Relaxed structures: In2Al4P5As

One point defect at a time was put into In2Al4P5As: Al vacancy (site 3 of 4); As-on-P antisite (site 4 of 5); P vacancy (site 5 of 5). The perfect cell has 48 atoms. Its lattice was held, and the atoms relaxed.

In2Al4P5As (P3m1), relaxed in r2SCAN+D3(BJ):
{"group": "P3m1", "cell": {"a": 3.967, "c": 19.63}, "sites": [["Al", "1b", "1/3", "2/3", 0.3339], ["Al", "1b", "1/3", "2/3", 0.6707], ["Al", "1c", "2/3", "1/3", 0.1663], ["Al", "1c", "2/3", "1/3", 0.8293], ["As", "1b", "1/3", "2/3", 0.2089], ["In", "1b", "1/3", "2/3", 0.9966], ["In", "1c", "2/3", "1/3", 0.5009], ["P", "1b", "1/3", "2/3", 0.5507], ["P", "1b", "1/3", "2/3", 0.8669], ["P", "1c", "2/3", "1/3", 0.0464], ["P", "1c", "2/3", "1/3", 0.3711], ["P", "1c", "2/3", "1/3", 0.7084]]}

A neutral Al vacancy (site 3 of 4) in In2Al4P5As (P3m1), 48-atom cell, spin-polarized, relaxed in r2SCAN:
{"group": "P3m1", "cell": {"a": 7.97, "c": 19.71}, "sites": [["Al", "1a", 0, 0, 0.3306], ["Al", "1c", "2/3", "1/3", 0.1701], ["Al", "1c", "2/3", "1/3", 0.8342], ["Al", "3d", 0.16, 0.3201, 0.8316], ["Al", "3d", 0.1667, 0.3333, 0.171], ["Al", "3d", 0.5003, 0.0007, 0.3292], ["Al", "3d", 0.5015, 0.003, 0.6687], ["As", "1a", 0, 0, 0.7781], ["As", "3d", 0.001, 0.5005, 0.7932], ["In", "1a", 0, 0, 0.0041], ["In", "1c", "2/3", "1/3", 0.4997], ["In", "3d", 0.0017, 0.5008, 0.003], ["In", "3d", 0.168, 0.336, 0.5011], ["P", "1a", 0, 0, 0.1336], ["P", "1a", 0, 0, 0.4513], ["P", "1c", "2/3", "1/3", 0.2909], ["P", "1c", "2/3", "1/3", 0.6293], ["P", "1c", "2/3", "1/3", 0.9543], ["P", "3d", 0.0005, 0.5003, 0.1329], ["P", "3d", 0.1658, 0.3316, 0.9525], ["P", "3d", 0.1665, 0.3329, 0.2919], ["P", "3d", 0.178, 0.3561, 0.6288], ["P", "3d", 0.5002, 0.0005, 0.449]]}

A neutral Al vacancy (site 3 of 4) in In2Al4P5As (P3m1), 48-atom cell, spin-polarized, relaxed in PBEsol:
{"group": "P3m1", "cell": {"a": 7.952, "c": 19.64}, "sites": [["Al", "1a", 0, 0, 0.3305], ["Al", "1c", "2/3", "1/3", 0.1699], ["Al", "1c", "2/3", "1/3", 0.8339], ["Al", "3d", 0.1611, 0.3221, 0.83], ["Al", "3d", 0.167, 0.3339, 0.1709], ["Al", "3d", 0.5002, 0.0004, 0.3302], ["Al", "3d", 0.5003, 0.0006, 0.6667], ["As", "1a", 0, 0, 0.7737], ["As", "3d", 0, 0.5, 0.7919], ["In", "1a", 0, 0, 0.0044], ["In", "1c", "2/3", "1/3", 0.4999], ["In", "3d", 0.0021, 0.501, 0.0022], ["In", "3d", 0.167, 0.3339, 0.5036], ["P", "1a", 0, 0, 0.1337], ["P", "1a", 0, 0, 0.4515], ["P", "1c", "2/3", "1/3", 0.2915], ["P", "1c", "2/3", "1/3", 0.6292], ["P", "1c", "2/3", "1/3", 0.9543], ["P", "3d", 0.0006, 0.5003, 0.1323], ["P", "3d", 0.0013, 0.5006, 0.4507], ["P", "3d", 0.1651, 0.3302, 0.9515], ["P", "3d", 0.1667, 0.3334, 0.2923], ["P", "3d", 0.1693, 0.3385, 0.6317]]}

A neutral Al vacancy (site 3 of 4) in In2Al4P5As (P3m1), 48-atom cell, spin-polarized, relaxed in r2SCAN+D3(BJ):
{"group": "P3m1", "cell": {"a": 7.934, "c": 19.63}, "sites": [["Al", "1a", 0, 0, 0.3305], ["Al", "1c", "2/3", "1/3", 0.1701], ["Al", "1c", "2/3", "1/3", 0.834], ["Al", "3d", 0.1599, 0.3199, 0.831], ["Al", "3d", 0.1668, 0.3335, 0.171], ["Al", "3d", 0.5003, 0.0006, 0.3294], ["Al", "3d", 0.5013, 0.0025, 0.6684], ["As", "1a", 0, 0, 0.7766], ["As", "3d", 0.0009, 0.5005, 0.7929], ["In", "1a", 0, 0, 0.0044], ["In", "1c", "2/3", "1/3", 0.4999], ["In", "3d", 0.0019, 0.5009, 0.0029], ["In", "3d", 0.1676, 0.3352, 0.5019], ["P", "1a", 0, 0, 0.1337], ["P", "1a", 0, 0, 0.4511], ["P", "1c", "2/3", "1/3", 0.291], ["P", "1c", "2/3", "1/3", 0.6294], ["P", "1c", "2/3", "1/3", 0.9541], ["P", "3d", 0.0001, 0.5, 0.4492], ["P", "3d", 0.0006, 0.5003, 0.1328], ["P", "3d", 0.1656, 0.3312, 0.952], ["P", "3d", 0.1665, 0.3331, 0.2919], ["P", "3d", 0.1756, 0.3512, 0.6297]]}

A neutral As-on-P antisite (site 4 of 5) in In2Al4P5As (P3m1), 48-atom cell, relaxed in r2SCAN:
{"group": "P3m1", "cell": {"a": 7.97, "c": 19.71}, "sites": [["Al", "1a", 0, 0, 0.1707], ["Al", "1a", 0, 0, 0.8335], ["Al", "1b", "1/3", "2/3", 0.3293], ["Al", "1b", "1/3", "2/3", 0.6667], ["Al", "3d", 0.0001, 0.5001, 0.8345], ["Al", "3d", 0.0001, 0.5001, 0.1704], ["Al", "3d", 0.3341, 0.167, 0.3287], ["Al", "3d", 0.3396, 0.1698, 0.6671], ["As", "1a", 0, 0, 0.6284], ["As", "1b", "1/3", "2/3", 0.7917], ["As", "3d", 0.3343, 0.1672, 0.7919], ["In", "1a", 0, 0, 0.4957], ["In", "1b", "1/3", "2/3", 0.0036], ["In", "3d", 0.3329, 0.1664, 0.0034], ["In", "3d", 0.5001, 0.0001, 0.499], ["P", "1a", 0, 0, 0.2916], ["P", "1a", 0, 0, 0.9535], ["P", "1b", "1/3", "2/3", 0.1331], ["P", "1b", "1/3", "2/3", 0.4495], ["P", "3d", 0.0001, 0.5, 0.9542], ["P", "3d", 0.0002, 0.5001, 0.6289], ["P", "3d", 0.0004, 0.5002, 0.2912], ["P", "3d", 0.3332, 0.1666, 0.1331], ["P", "3d", 0.3352, 0.1676, 0.4485]]}

A neutral As-on-P antisite (site 4 of 5) in In2Al4P5As (P3m1), 48-atom cell, relaxed in PBEsol:
{"group": "P3m1", "cell": {"a": 7.952, "c": 19.64}, "sites": [["Al", "1a", 0, 0, 0.1706], ["Al", "1a", 0, 0, 0.8336], ["Al", "1b", "1/3", "2/3", 0.3291], ["Al", "1b", "1/3", "2/3", 0.6663], ["Al", "3d", 0.0001, 0.5001, 0.1703], ["Al", "3d", 0.0001, 0.5001, 0.8347], ["Al", "3d", 0.3342, 0.1671, 0.3285], ["Al", "3d", 0.34, 0.17, 0.6667], ["As", "1a", 0, 0, 0.6281], ["As", "1b", "1/3", "2/3", 0.7916], ["As", "3d", 0.3345, 0.1672, 0.7919], ["In", "1a", 0, 0, 0.4954], ["In", "1b", "1/3", "2/3", 0.0038], ["In", "3d", 0.3328, 0.1664, 0.0036], ["In", "3d", 0.5001, 0.0001, 0.4989], ["P", "1a", 0, 0, 0.2917], ["P", "1a", 0, 0, 0.9539], ["P", "1b", "1/3", "2/3", 0.1331], ["P", "1b", "1/3", "2/3", 0.4496], ["P", "3d", 0.0001, 0.5, 0.9547], ["P", "3d", 0.0004, 0.5002, 0.6286], ["P", "3d", 0.0004, 0.5002, 0.2913], ["P", "3d", 0.3331, 0.1666, 0.1331], ["P", "3d", 0.3354, 0.1677, 0.4487]]}

A neutral As-on-P antisite (site 4 of 5) in In2Al4P5As (P3m1), 48-atom cell, relaxed in r2SCAN+D3(BJ):
{"group": "P3m1", "cell": {"a": 7.934, "c": 19.63}, "sites": [["Al", "1a", 0, 0, 0.1707], ["Al", "1a", 0, 0, 0.8335], ["Al", "1b", "1/3", "2/3", 0.3292], ["Al", "1b", "1/3", "2/3", 0.6667], ["Al", "3d", 0.0001, 0.5001, 0.1704], ["Al", "3d", 0.0001, 0.5001, 0.8344], ["Al", "3d", 0.3341, 0.1671, 0.3287], ["Al", "3d", 0.3396, 0.1698, 0.6671], ["As", "1a", 0, 0, 0.6284], ["As", "1b", "1/3", "2/3", 0.7916], ["As", "3d", 0.3343, 0.1672, 0.7919], ["In", "1a", 0, 0, 0.4958], ["In", "1b", "1/3", "2/3", 0.0037], ["In", "3d", 0.3329, 0.1664, 0.0035], ["In", "3d", 0.5001, 0.0001, 0.4991], ["P", "1a", 0, 0, 0.2916], ["P", "1a", 0, 0, 0.9534], ["P", "1b", "1/3", "2/3", 0.1331], ["P", "1b", "1/3", "2/3", 0.4494], ["P", "3d", 0.0001, 0.5, 0.9541], ["P", "3d", 0.0003, 0.5001, 0.629], ["P", "3d", 0.0004, 0.5002, 0.2912], ["P", "3d", 0.3332, 0.1666, 0.1331], ["P", "3d", 0.3353, 0.1677, 0.4485]]}

A neutral P vacancy (site 5 of 5) in In2Al4P5As (P3m1), 48-atom cell, spin-polarized, relaxed in r2SCAN:
{"group": "P3m1", "cell": {"a": 7.97, "c": 19.71}, "sites": [["Al", "1a", 0, 0, 0.1722], ["Al", "1a", 0, 0, 0.8172], ["Al", "1b", "1/3", "2/3", 0.3281], ["Al", "1b", "1/3", "2/3", 0.6669], ["Al", "3d", 0.0064, 0.5032, 0.8394], ["Al", "3d", 0.3343, 0.1671, 0.3286], ["Al", "3d", 0.3343, 0.1671, 0.6667], ["Al", "3d", 0.5002, 0.0005, 0.1683], ["As", "1b", "1/3", "2/3", 0.7918], ["As", "3d", 0.3412, 0.1706, 0.7935], ["In", "1a", 0, 0, 0.4985], ["In", "1b", "1/3", "2/3", 0.0013], ["In", "3d", 0.0002, 0.5001, 0.4989], ["In", "3d", 0.2888, 0.1444, 0.0001], ["P", "1a", 0, 0, 0.2932], ["P", "1a", 0, 0, 0.63], ["P", "1b", "1/3", "2/3", 0.132], ["P", "1b", "1/3", "2/3", 0.4493], ["P", "3d", 0.0002, 0.5001, 0.6297], ["P", "3d", 0.3302, 0.1651, 0.132], ["P", "3d", 0.3339, 0.1669, 0.4496], ["P", "3d", 0.5, 0, 0.2906], ["P", "3d", 0.5042, 0.0083, 0.9575]]}

A neutral P vacancy (site 5 of 5) in In2Al4P5As (P3m1), 48-atom cell, spin-polarized, relaxed in PBEsol:
{"group": "P3m1", "cell": {"a": 7.952, "c": 19.64}, "sites": [["Al", "1a", 0, 0, 0.1718], ["Al", "1a", 0, 0, 0.8279], ["Al", "1b", "1/3", "2/3", 0.3277], ["Al", "1b", "1/3", "2/3", 0.6664], ["Al", "3d", 0.0056, 0.5028, 0.8389], ["Al", "3d", 0.3325, 0.1663, 0.6672], ["Al", "3d", 0.3346, 0.1673, 0.3283], ["Al", "3d", 0.5002, 0.0005, 0.1674], ["As", "1b", "1/3", "2/3", 0.7916], ["As", "3d", 0.3383, 0.1691, 0.7944], ["In", "1a", 0, 0, 0.4984], ["In", "1b", "1/3", "2/3", 0.001], ["In", "3d", 0.2895, 0.1448, 0.9989], ["In", "3d", 0.5, 0.0001, 0.4993], ["P", "1a", 0, 0, 0.293], ["P", "1a", 0, 0, 0.6294], ["P", "1b", "1/3", "2/3", 0.1314], ["P", "1b", "1/3", "2/3", 0.4495], ["P", "3d", 0.3295, 0.1647, 0.1309], ["P", "3d", 0.3341, 0.1671, 0.4496], ["P", "3d", 0.5, 0.0001, 0.2899], ["P", "3d", 0.5003, 0.0005, 0.63], ["P", "3d", 0.5041, 0.0083, 0.9577]]}

A neutral P vacancy (site 5 of 5) in In2Al4P5As (P3m1), 48-atom cell, spin-polarized, relaxed in r2SCAN+D3(BJ):
{"group": "P3m1", "cell": {"a": 7.934, "c": 19.63}, "sites": [["Al", "1a", 0, 0, 0.1721], ["Al", "1a", 0, 0, 0.8217], ["Al", "1b", "1/3", "2/3", 0.3278], ["Al", "1b", "1/3", "2/3", 0.667], ["Al", "3d", 0.006, 0.503, 0.8392], ["Al", "3d", 0.3335, 0.1668, 0.6671], ["Al", "3d", 0.3344, 0.1672, 0.3285], ["Al", "3d", 0.5003, 0.0006, 0.1679], ["As", "1b", "1/3", "2/3", 0.7918], ["As", "3d", 0.3399, 0.17, 0.7939], ["In", "1a", 0, 0, 0.4987], ["In", "1b", "1/3", "2/3", 0.0013], ["In", "3d", 0.0001, 0.5001, 0.4992], ["In", "3d", 0.288, 0.144, 0.9994], ["P", "1a", 0, 0, 0.293], ["P", "1a", 0, 0, 0.6299], ["P", "1b", "1/3", "2/3", 0.1318], ["P", "1b", "1/3", "2/3", 0.4492], ["P", "3d", 0.3299, 0.1649, 0.1314], ["P", "3d", 0.334, 0.167, 0.4495], ["P", "3d", 0.5, 0.0001, 0.63], ["P", "3d", 0.5001, 0.0001, 0.2902], ["P", "3d", 0.5043, 0.0085, 0.9575]]}
